Relaxed structures: MgLa2HfO6

In MgLa2HfO6, every La atom was replaced by Sc, Y or In. Each began in the structure of MgLa2HfO6, and the atoms and the lattice relaxed within its symmetry.

MgLa2HfO6 (R-3), relaxed in r2SCAN (VASP):
{"group": "R-3", "cell": {"a": 5.718, "c": 13.752}, "sites": [["Hf", "3b", 0, 0, 0.5], ["La", "6c", 0, 0, 0.2484], ["Mg", "3a", 0, 0, 0], ["O", "18f", 0.0013, 0.4157, 0.2498]]}

MgLa2HfO6 (R-3), relaxed in PBEsol (VASP):
{"group": "R-3", "cell": {"a": 5.702, "c": 13.661}, "sites": [["Hf", "3b", 0, 0, 0.5], ["La", "6c", 0, 0, 0.2477], ["Mg", "3a", 0, 0, 0], ["O", "18f", 0.0009, 0.413, 0.2497]]}

MgLa2HfO6 (R-3), relaxed in vdW-DF3-opt2 (Quantum ESPRESSO):
{"group": "R-3", "cell": {"a": 5.736, "c": 13.732}, "sites": [["Hf", "3b", 0, 0, 0.5], ["La", "6c", 0, 0, 0.2478], ["Mg", "3a", 0, 0, 0], ["O", "18f", 0.0004, 0.4142, 0.2499]]}

MgLa2HfO6 (R-3), relaxed in TPSS (VASP):
{"group": "R-3", "cell": {"a": 5.739, "c": 13.767}, "sites": [["Hf", "3b", 0, 0, 0.5], ["La", "6c", 0, 0, 0.2478], ["Mg", "3a", 0, 0, 0], ["O", "18f", 0.0005, 0.415, 0.2498]]}

MgLa2HfO6 (R-3), relaxed in r2SCAN0 (VASP):
{"group": "R-3", "cell": {"a": 5.694, "c": 13.681}, "sites": [["Hf", "3b", 0, 0, 0.5], ["La", "6c", 0, 0, 0.2483], ["Mg", "3a", 0, 0, 0], ["O", "18f", 0.0016, 0.4168, 0.2498]]}

MgSc2HfO6 (R-3), relaxed in PBEsol (VASP):
{"group": "R-3", "cell": {"a": 5.374, "c": 14.361}, "sites": [["Hf", "3b", 0, 0, 0.5], ["Mg", "3a", 0, 0, 0], ["O", "18f", 0.0208, 0.6443, 0.7608], ["Sc", "6c", 0, 0, 0.2003]]}

MgSc2HfO6 (R-3), relaxed in vdW-DF3-opt2 (Quantum ESPRESSO):
{"group": "R-3", "cell": {"a": 5.398, "c": 14.364}, "sites": [["Hf", "3b", 0, 0, 0.5], ["Mg", "3a", 0, 0, 0], ["O", "18f", 0.0209, 0.7086, 0.0937], ["Sc", "6c", 0, 0, 0.2006]]}

MgSc2HfO6 (R-3), relaxed in r2SCAN0 (VASP):
{"group": "R-3", "cell": {"a": 5.376, "c": 14.238}, "sites": [["Hf", "3b", 0, 0, 0.5], ["Mg", "3a", 0, 0, 0], ["O", "18f", 0.0205, 0.6427, 0.7608], ["Sc", "6c", 0, 0, 0.2008]]}

MgY2HfO6 (R-3), relaxed in r2SCAN (VASP):
{"group": "R-3", "cell": {"a": 5.594, "c": 13.73}, "sites": [["Hf", "3b", 0, 0, 0.5], ["Mg", "3a", 0, 0, 0], ["O", "18f", 0.0128, 0.6138, 0.7563], ["Y", "6c", 0, 0, 0.2237]]}

MgY2HfO6 (R-3), relaxed in PBEsol (VASP):
{"group": "R-3", "cell": {"a": 5.577, "c": 13.812}, "sites": [["Hf", "3b", 0, 0, 0.5], ["Mg", "3a", 0, 0, 0], ["O", "18f", 0.0143, 0.616, 0.7573], ["Y", "6c", 0, 0, 0.2204]]}

MgY2HfO6 (R-3), relaxed in vdW-DF3-opt2 (Quantum ESPRESSO):
{"group": "R-3", "cell": {"a": 5.608, "c": 13.778}, "sites": [["Hf", "3b", 0, 0, 0.5], ["Mg", "3a", 0, 0, 0], ["O", "18f", 0.0139, 0.3979, 0.7566], ["Y", "6c", 0, 0, 0.2225]]}

MgY2HfO6 (R-3), relaxed in r2SCAN0 (VASP):
{"group": "R-3", "cell": {"a": 5.569, "c": 13.66}, "sites": [["Hf", "3b", 0, 0, 0.5], ["Mg", "3a", 0, 0, 0], ["O", "18f", 0.0127, 0.3992, 0.7566], ["Y", "6c", 0, 0, 0.2234]]}

MgY2HfO6 (R-3), relaxed in HSE06 (VASP):
{"group": "R-3", "cell": {"a": 5.586, "c": 13.891}, "sites": [["Hf", "3b", 0, 0, 0.5], ["Mg", "3a", 0, 0, 0], ["O", "18f", 0.0137, 0.6157, 0.7577], ["Y", "6c", 0, 0, 0.2194]]}

MgIn2HfO6 (R-3), relaxed in PBEsol (VASP):
{"group": "R-3", "cell": {"a": 5.419, "c": 14.577}, "sites": [["Hf", "3b", 0, 0, 0.5], ["In", "6c", 0, 0, 0.2913], ["Mg", "3a", 0, 0, 0], ["O", "18f", 0.0206, 0.3836, 0.2564]]}

MgIn2HfO6 (R-3), relaxed in vdW-DF3-opt2 (Quantum ESPRESSO):
{"group": "R-3", "cell": {"a": 5.44, "c": 14.613}, "sites": [["Hf", "3b", 0, 0, 0.5], ["In", "6c", 0, 0, 0.2897], ["Mg", "3a", 0, 0, 0], ["O", "18f", 0.0194, 0.3827, 0.2564]]}

MgIn2HfO6 (R-3), relaxed in TPSS (VASP):
{"group": "R-3", "cell": {"a": 5.454, "c": 14.696}, "sites": [["Hf", "3b", 0, 0, 0.5], ["In", "6c", 0, 0, 0.2919], ["Mg", "3a", 0, 0, 0], ["O", "18f", 0.0205, 0.6354, 0.2566]]}

MgIn2HfO6 (R-3), relaxed in r2SCAN0 (VASP):
{"group": "R-3", "cell": {"a": 5.382, "c": 14.529}, "sites": [["Hf", "3b", 0, 0, 0.5], ["In", "6c", 0, 0, 0.2912], ["Mg", "3a", 0, 0, 0], ["O", "18f", 0.0219, 0.6383, 0.2569]]}

MgIn2HfO6 (R-3), held on the lattice of MgLa2HfO6, relaxed in r2SCAN (VASP):
{"group": "R-3", "cell": {"a": 5.718, "c": 13.751}, "sites": [["Hf", "3b", 0, 0, 0.5], ["In", "6c", 0, 0, 0.2829], ["Mg", "3a", 0, 0, 0], ["O", "18f", 0.0204, 0.3061, 0.5898]]}

MgIn2HfO6 (R-3), held on the lattice of MgLa2HfO6, relaxed in PBEsol (VASP):
{"group": "R-3", "cell": {"a": 5.702, "c": 13.661}, "sites": [["Hf", "3b", 0, 0, 0.5], ["In", "6c", 0, 0, 0.2825], ["Mg", "3a", 0, 0, 0], ["O", "18f", 0.0212, 0.3074, 0.5896]]}

MgIn2HfO6 (R-3), held on the lattice of MgLa2HfO6, relaxed in vdW-DF3-opt2 (Quantum ESPRESSO):
{"group": "R-3", "cell": {"a": 5.737, "c": 13.732}, "sites": [["Hf", "3b", 0, 0, 0.5], ["In", "6c", 0, 0, 0.2808], ["Mg", "3a", 0, 0, 0], ["O", "18f", 0.0209, 0.3084, 0.5895]]}

MgIn2HfO6 (R-3), held on the lattice of MgLa2HfO6, relaxed in r2SCAN0 (VASP):
{"group": "R-3", "cell": {"a": 5.694, "c": 13.681}, "sites": [["Hf", "3b", 0, 0, 0.5], ["In", "6c", 0, 0, 0.2834], ["Mg", "3a", 0, 0, 0], ["O", "18f", 0.0176, 0.3041, 0.5901]]}

MgIn2HfO6 (R-3), held on the lattice of MgLa2HfO6, relaxed in HSE06 (VASP):
{"group": "R-3", "cell": {"a": 5.714, "c": 13.744}, "sites": [["Hf", "3b", 0, 0, 0.5], ["In", "6c", 0, 0, 0.2839], ["Mg", "3a", 0, 0, 0], ["O", "18f", 0.0176, 0.3041, 0.59]]}
